Relaxed structures: YMnCo4

In YMnCo4, every Y atom was replaced by Sc, Gd or Er. Each began in the structure of YMnCo4, and the atoms and the lattice relaxed within its symmetry.

YMnCo4 (F-43m), spin-polarized, relaxed in LDA+U (VASP):
{"group": "F-43m", "cell": {"a": 6.715}, "sites": [["Co", "16e", 0.1238, 0.1238, 0.6238], ["Mn", "4c", 0.25, 0.25, 0.25], ["Y", "4a", 0, 0, 0]]}

YMnCo4 (F-43m), spin-polarized, relaxed in OFR2 (VASP):
{"group": "F-43m", "cell": {"a": 6.853}, "sites": [["Co", "16e", 0.1241, 0.1241, 0.6241], ["Mn", "4c", 0.25, 0.25, 0.25], ["Y", "4a", 0, 0, 0]]}

ScMnCo4 (F-43m), spin-polarized, relaxed in PBEsol (our DFT code):
{"group": "F-43m", "cell": {"a": 6.676}, "sites": [["Co", "16e", 0.1245, 0.1245, 0.6245], ["Mn", "4c", 0.25, 0.25, 0.25], ["Sc", "4a", 0, 0, 0]]}

ScMnCo4 (F-43m), spin-polarized, relaxed in LDA+U (VASP):
{"group": "F-43m", "cell": {"a": 6.551}, "sites": [["Co", "16e", 0.1243, 0.1243, 0.6243], ["Mn", "4c", 0.25, 0.25, 0.25], ["Sc", "4a", 0, 0, 0]]}

ScMnCo4 (F-43m), spin-polarized, relaxed in OFR2 (VASP):
{"group": "F-43m", "cell": {"a": 6.698}, "sites": [["Co", "16e", 0.1246, 0.1246, 0.6246], ["Mn", "4c", 0.25, 0.25, 0.25], ["Sc", "4a", 0, 0, 0]]}

ScMnCo4 (F-43m), spin-polarized, relaxed in HSE06 (our DFT code):
{"group": "F-43m", "cell": {"a": 6.888}, "sites": [["Co", "16e", 0.1254, 0.1254, 0.6254], ["Mn", "4c", 0.25, 0.25, 0.25], ["Sc", "4a", 0, 0, 0]]}

GdMnCo4 (F-43m), spin-polarized, not the ground state, relaxed in LDA+U (VASP):
{"group": "F-43m", "cell": {"a": 6.736}, "sites": [["Co", "16e", 0.1237, 0.1237, 0.6237], ["Gd", "4a", 0, 0, 0], ["Mn", "4c", 0.25, 0.25, 0.25]]}

GdMnCo4 (F-43m), spin-polarized, not the ground state, relaxed in r2SCAN (our DFT code):
{"group": "F-43m", "cell": {"a": 6.962}, "sites": [["Co", "16e", 0.1242, 0.1242, 0.6242], ["Gd", "4a", 0, 0, 0], ["Mn", "4c", 0.25, 0.25, 0.25]]}

GdMnCo4 (F-43m), spin-polarized, not the ground state, relaxed in OFR2 (VASP):
{"group": "F-43m", "cell": {"a": 6.868}, "sites": [["Co", "16e", 0.1241, 0.1241, 0.6241], ["Gd", "4a", 0, 0, 0], ["Mn", "4c", 0.25, 0.25, 0.25]]}

GdMnCo4 (F-43m), spin-polarized, not the ground state, relaxed in HSE06 (our DFT code):
{"group": "F-43m", "cell": {"a": 7.088}, "sites": [["Co", "16e", 0.126, 0.126, 0.626], ["Gd", "4a", 0, 0, 0], ["Mn", "4c", 0.25, 0.25, 0.25]]}

ErMnCo4 (F-43m), spin-polarized, relaxed in r2SCAN (our DFT code):
{"group": "F-43m", "cell": {"a": 6.902}, "sites": [["Co", "16e", 0.1244, 0.1244, 0.6244], ["Er", "4a", 0, 0, 0], ["Mn", "4c", 0.25, 0.25, 0.25]]}

ErMnCo4 (F-43m), spin-polarized, relaxed in OFR2 (VASP):
{"group": "F-43m", "cell": {"a": 6.815}, "sites": [["Co", "16e", 0.1244, 0.1244, 0.6244], ["Er", "4a", 0, 0, 0], ["Mn", "4c", 0.25, 0.25, 0.25]]}

ErMnCo4 (F-43m), spin-polarized, relaxed in HSE06 (our DFT code):
{"group": "F-43m", "cell": {"a": 7.027}, "sites": [["Co", "16e", 0.1258, 0.1258, 0.6258], ["Er", "4a", 0, 0, 0], ["Mn", "4c", 0.25, 0.25, 0.25]]}

ScMnCo4 (F-43m), held on the lattice of YMnCo4, spin-polarized, relaxed in PBEsol (our DFT code):
{"group": "F-43m", "cell": {"a": 6.838}, "sites": [["Co", "16e", 0.1245, 0.1245, 0.6245], ["Mn", "4c", 0.25, 0.25, 0.25], ["Sc", "4a", 0, 0, 0]]}

ScMnCo4 (F-43m), held on the lattice of YMnCo4, spin-polarized, relaxed in LDA+U (VASP):
{"group": "F-43m", "cell": {"a": 6.715}, "sites": [["Co", "16e", 0.1243, 0.1243, 0.6243], ["Mn", "4c", 0.25, 0.25, 0.25], ["Sc", "4a", 0, 0, 0]]}

ScMnCo4 (F-43m), held on the lattice of YMnCo4, spin-polarized, relaxed in r2SCAN (our DFT code):
{"group": "F-43m", "cell": {"a": 6.945}, "sites": [["Co", "16e", 0.1247, 0.1247, 0.6247], ["Mn", "4c", 0.25, 0.25, 0.25], ["Sc", "4a", 0, 0, 0]]}

ScMnCo4 (F-43m), held on the lattice of YMnCo4, spin-polarized, relaxed in OFR2 (VASP):
{"group": "F-43m", "cell": {"a": 6.853}, "sites": [["Co", "16e", 0.1246, 0.1246, 0.6246], ["Mn", "4c", 0.25, 0.25, 0.25], ["Sc", "4a", 0, 0, 0]]}

ScMnCo4 (F-43m), held on the lattice of YMnCo4, spin-polarized, relaxed in HSE06 (our DFT code):
{"group": "F-43m", "cell": {"a": 7.06}, "sites": [["Co", "16e", 0.1258, 0.1258, 0.6258], ["Mn", "4c", 0.25, 0.25, 0.25], ["Sc", "4a", 0, 0, 0]]}
